Computed properties of SrNa6F8 (R-3)

SrNa6F8 was built from SrAg6F8 (R-3) by replacing Ag by Na.

r2SCAN: meta-GGA DFT (our DFT code), gave the structure
HSE06: hybrid DFT (VASP), at the r2SCAN geometry
PBEsol: plane-wave DFT (our DFT code), relaxed for itself
PET-MAD-S 1.6: machine-learned potential, relaxed for itself

Computing times, on virtual CPUs of a shared AMD EPYC server
Method | k-points | One run
r2SCAN (our DFT code) | 5×5×5 | 53 s on 1 CPU
PBEsol (our DFT code) | 5×5×5 | 38 s on 1 CPU
r2SCAN+D3(BJ) (our DFT code) | 5×5×5 | 40 s on 1 CPU
mTASK (VASP) | 5×5×5 | not given
B3LYP (our DFT code) | 3×3×3 | 68 s on 1 CPU
HSE06 (VASP) | 3×3×3 | not given
HSE06+BSE (VASP) | 4×4×4 | not given
PET-MAD-S 1.6 | n/a | under 1 s on 1 CPU
One run is the wall time to compute the 15-atom cell from scratch, at fixed geometry with those k-points, plus any analysis of its bands, orbitals and charges, which differs between methods. The time of a method with +BSE in its name includes its semilocal bands and screening, but not the run whose gap it borrows.

data_SrNa6F8
_symmetry_space_group_name_H-M 'R-3'
_symmetry_Int_Tables_number 148
_cell_length_a 9.422
_cell_length_b 9.422
_cell_length_c 8.095
_cell_angle_alpha 90
_cell_angle_beta 90
_cell_angle_gamma 120
loop_
_atom_site_label
_atom_site_fract_x
_atom_site_fract_y
_atom_site_fract_z
F1 0 0 0.3075
F2 0.084 0.2797 0.1239
Sr1 0 0 0
Na1 0.4325 0.1111 0.0024

Na has 5 F at 2.16 to 2.42 Å; Sr has 8 F at 2.49 to 2.55 Å.

Property | r2SCAN | HSE06 | PBEsol | PET-MAD-S 1.6
Band gap (eV) | 6.34 | 7.70 | 5.49 | n/a
Formation energy (eV/atom) | −3.098 | n/a | −2.856 | −3.129
Volume per atom (Å³) | 13.83 | n/a | 13.99 | 13.81
Mean static permittivity | 5.6 | n/a | 6.2 | n/a
Bulk modulus (GPa) | n/a | n/a | 44 | 48
Harmonic-mean electron mass (m_e) | 0.572 | n/a | 0.560 | n/a

In r2SCAN the gap is direct; the valence edge is mainly F p; the conduction edge is mainly Na s. mTASK in the program VASP disagrees on the band gap, giving 10.70 eV. Excitons were added by the Bethe-Salpeter equation (HSE06+BSE, in VASP), on PBEsol bands moved rigidly to the gap of HSE06. In tests, such excitons' binding energies lay up to 35% above those of published calculations. The ions are held still. In a polar crystal their screening weakens the real binding, at times severalfold if it is well under 1 eV. The equation's k-mesh and limited bands can put its refractive index 5% off, or 10% near the absorption edge. HSE06's gap is often 1 to 3 eV too narrow in a wide-gap crystal, and about 1 eV in a thin film, which puts the excitons too low by as much, and an index up to 15% too high. In HSE06+BSE, the lowest direct exciton's binding energy is 1.59 eV, the lowest bright exciton's energy is 6.12 eV and the mean refractive index at 589 nm is 1.43. The binding energy counts from the smallest direct gap, and that exciton is bright.

At 0 K, r2SCAN finds no imaginary vibration at the zone centre.